Relaxed structures: Mn2P

In Mn2P, one P atom in 9 (site 2 of 2) was replaced by S, As or Sb. All runs used one cell of 27 atoms, in which the atoms and the lattice relaxed.

S substituting for P (site 2 of 2) in Mn2P (P-62m), 1 in 9, spin-polarized, relaxed in PBEsol (VASP):
{"group": "R3m", "cell": {"a": 10.281, "c": 9.804}, "sites": [["Mn", "9b", 0.0826, 0.1652, 0.3337], ["Mn", "9b", 0.0852, 0.1704, 0.6773], ["Mn", "9b", 0.0852, 0.1705, 0.9882], ["Mn", "9b", 0.1952, 0.3904, 0.5005], ["Mn", "9b", 0.1987, 0.3975, 0.1685], ["Mn", "9b", 0.2014, 0.4029, 0.8316], ["P", "3a", 0, 0, 0.1601], ["P", "3a", 0, 0, 0.5063], ["P", "18c", 0.0022, 0.335, 0.0001], ["S", "3a", 0, 0, 0.8332]]}

Sb substituting for P (site 2 of 2) in Mn2P (P-62m), 1 in 9, spin-polarized, relaxed in PBEsol (VASP):
{"group": "R3m", "cell": {"a": 10.431, "c": 9.984}, "sites": [["Mn", "9b", 0.0866, 0.1732, 0.6445], ["Mn", "9b", 0.0873, 0.1746, 0.3283], ["Mn", "9b", 0.0885, 0.1771, 0.0265], ["Mn", "9b", 0.194, 0.3879, 0.8374], ["Mn", "9b", 0.1943, 0.3885, 0.4978], ["Mn", "9b", 0.2006, 0.4012, 0.1647], ["P", "3a", 0, 0, 0.1738], ["P", "3a", 0, 0, 0.4884], ["P", "18c", 0.0009, 0.3355, 0.3338], ["Sb", "3a", 0, 0, 0.8373]]}
